Relaxed structures: Mn2CoAl

The amount of Au in Mn2CoAl was varied, by putting it in place of one Co atom in cells of 32 and 16 atoms. In each cell the atoms and the lattice relaxed.

Mn2CoAl (F-43m), spin-polarized, relaxed in SOGGA11 (VASP) (doubtful):
{"group": "F-43m", "cell": {"a": 5.818}, "sites": [["Al", "4d", 0.25, 0.25, 0.75], ["Co", "4b", 0, 0, 0.5], ["Mn", "4a", 0, 0, 0], ["Mn", "4c", 0.25, 0.25, 0.25]]}

Au substituting for Co in Mn2CoAl (F-43m), 12.5% Au, spin-polarized, relaxed in r2SCAN (our DFT code):
{"group": "F-43m", "cell": {"a": 11.941}, "sites": [["Al", "16e", 0.1205, 0.1205, 0.8795], ["Al", "16e", 0.1255, 0.1255, 0.3745], ["Au", "4d", 0.25, 0.25, 0.75], ["Co", "4c", 0.25, 0.25, 0.25], ["Co", "24f", 0, 0, 0.2501], ["Mn", "4a", 0, 0, 0], ["Mn", "4b", 0, 0, 0.5], ["Mn", "16e", 0.1206, 0.1206, 0.6206], ["Mn", "16e", 0.1254, 0.1254, 0.1254], ["Mn", "24g", 0.0001, 0.25, 0.25]]}

Au substituting for Co in Mn2CoAl (F-43m), 12.5% Au, spin-polarized, relaxed in PBEsol (our DFT code) (doubtful):
{"group": "F-43m", "cell": {"a": 11.384}, "sites": [["Al", "16e", 0.1204, 0.1204, 0.8796], ["Al", "16e", 0.1259, 0.1259, 0.3741], ["Au", "4d", 0.25, 0.25, 0.75], ["Co", "4c", 0.25, 0.25, 0.25], ["Co", "24f", 0, 0, 0.2502], ["Mn", "4a", 0, 0, 0], ["Mn", "4b", 0, 0, 0.5], ["Mn", "16e", 0.1194, 0.1194, 0.6194], ["Mn", "16e", 0.1253, 0.1253, 0.1253], ["Mn", "24g", 0.0003, 0.25, 0.25]]}

Au substituting for Co in Mn2CoAl (F-43m), 12.5% Au, spin-polarized, relaxed in SOGGA11 (VASP) (doubtful):
{"group": "F-43m", "cell": {"a": 11.715}, "sites": [["Al", "16e", 0.121, 0.121, 0.879], ["Al", "16e", 0.1256, 0.1256, 0.3744], ["Au", "4d", 0.25, 0.25, 0.75], ["Co", "4c", 0.25, 0.25, 0.25], ["Co", "24f", 0, 0, 0.2501], ["Mn", "4a", 0, 0, 0], ["Mn", "4b", 0, 0, 0.5], ["Mn", "16e", 0.12, 0.12, 0.62], ["Mn", "16e", 0.1251, 0.1251, 0.1251], ["Mn", "24g", 0, 0.25, 0.25]]}

Au substituting for Co in Mn2CoAl (F-43m), 12.5% Au, spin-polarized, relaxed in r2SCAN+rVV10 (our DFT code):
{"group": "F-43m", "cell": {"a": 11.907}, "sites": [["Al", "16e", 0.1206, 0.1206, 0.8794], ["Al", "16e", 0.1254, 0.1254, 0.3746], ["Au", "4d", 0.25, 0.25, 0.75], ["Co", "4c", 0.25, 0.25, 0.25], ["Co", "24f", 0, 0, 0.2501], ["Mn", "4a", 0, 0, 0], ["Mn", "4b", 0, 0, 0.5], ["Mn", "16e", 0.1207, 0.1207, 0.6207], ["Mn", "16e", 0.1254, 0.1254, 0.1254], ["Mn", "24g", 0.0003, 0.25, 0.25]]}
